Orthorhombic MgBeSnPbP4 from first principles

This crystal was built from MgBeSn2P4 (I-4) by replacing 50% of the Sn by Pb in an ordered pattern, then rearranging the Mg and Pb atoms into a pattern of space group Aem2.

Method
Structure relaxed by r2SCAN in the program VASP. Also run on that structure: G0W0@HSE06 (VASP). Relaxed separately: PBEsol (VASP).

Computing times, on virtual CPUs of a shared Intel Xeon server
Method | k-points | One run
r2SCAN (VASP) | 4×4×4 | 2.4 min on 4 CPUs
PBEsol (VASP) | 4×4×4 | 2.7 min on 2 CPUs
SCAN (VASP) | 4×4×4 | 5.4 min on 1 CPU
r2SCANh (VASP) | 2×2×2 | 3.9 min on 4 CPUs
HSE06 (VASP) | 2×2×2 | 6.1 min on 4 CPUs
G0W0@HSE06 (VASP) | 2×2×2 | 50 min on 16 CPUs
evGW0@r2SCAN (VASP) | 2×2×2 | 42 min on 16 CPUs
One run is the wall time to compute the 16-atom cell from scratch, at fixed geometry with those k-points, plus any analysis of its bands, orbitals and charges, which differs between methods.

The G0W0@HSE06 gap is rough, as its basis and k-mesh aren't fully converged. Spin-orbit coupling is left out of the properties listed below, though the crystal holds Pb. The formation energy's elemental references include orthorhombic P.

Structure
Orthorhombic, Aem2 (No. 39), with a = 7.958 Å, b = 7.979 Å, c = 11.555 Å
Be 4c (0.749, 1/4, 0.2503)
Mg 4a (0, 0, 0.4909)
Pb 4b (1/2, 0, 0.0078)
P 4c (0.035, 1/4, 0.8647), 4c (0.516, 1/4, 0.3597), 8d (0.237, 0.025, 0.6379)
Sn 4c (0.231, 1/4, 0.2508)

Stability
At 0 K, the machine-learned potential PET-OMAD-S+D3(BJ) finds no imaginary vibration in a supercell of 64 atoms. In r2SCAN another ordering, of space group I-4, lies 22 meV/atom lower.

Properties
Band gap (eV): r2SCAN gives 0.51, G0W0@HSE06 gives 0.97, PBEsol gives 0.23
Formation energy (eV/atom): r2SCAN gives −0.203, PBEsol gives −0.105
Volume per atom (Å³): r2SCAN gives 22.93, PBEsol gives 22.60
Harmonic-mean electron mass (m_e): r2SCAN gives 0.219

In r2SCAN the gap is indirect; the valence edge is mainly P p; the conduction edge is mainly P p and Pb s. The self-consistent evGW0@r2SCAN in the program VASP gives a band gap of 0.80 eV.